Computed properties of TaWMo2S5Se3 (Pm)

This crystal was built from W2Mo2S5Se3 (Pm; itself made from WS2 by substitution) by replacing 50% of the W by Ta in an ordered pattern.

We optimised the atoms and lattice with plane-wave PBE+D3(BJ) in VASP, keeping the symmetry.

Computing times, on virtual CPUs of a shared server
Method | k-points | One run
PBE+D3(BJ) (VASP) | 6×10×3 | 2.3 min on 4 CPUs
r2SCAN+rVV10 (VASP) | 6×10×3 | 5.1 min on 8 CPUs
One run is the wall time to compute the 12-atom cell from scratch, at fixed geometry with those k-points, plus any analysis of its bands, orbitals and charges, which differs between methods.

The density of states is a broadened average over interpolated bands, and can be 20% or more from the value at the Fermi level itself. The orbitals' densities at the program's own Fermi level add up to more than the PBE+D3(BJ) density of states. Two such values in three are over 10% too low, and some by half. The formation energy's elemental references include the S8 molecule.

The crystal is monoclinic (Pm). Its primitive cell in fractional coordinates:
a, b, c = 5.604, 3.239, 12.318 Å; α, β, γ = 90°, 90.75°, 90°
S 0.3355 0 0.6204
S 0.1549 0.5 0.1259
S 0.3419 0 0.8711
S 0.8344 0.5 0.6228
S 0.6683 0 0.3754
Se 0.1614 0.5 0.3935
Se 0.6609 0 0.1117
Se 0.8443 0.5 0.8844
Mo 0.176 0.5 0.7458
Mo 0.8287 0.5 0.2514
Ta 0.3258 0 0.2516
W 0.6679 0 0.746

Property | PBE+D3(BJ)
Formation energy (eV/atom) | −0.887
Volume per atom (Å³) | 18.63
Density of states within 0.4 eV of E_F (states/eV per atom) | 0.25

It has no band gap in PBE+D3(BJ), and the states at the Fermi level are mainly Mo d and Ta d.

Its PBE+D3(BJ) energy of mixing from W2Mo2S5Se3 and Ta2Mo2S5Se3 in the Pm structure is +4 meV/atom.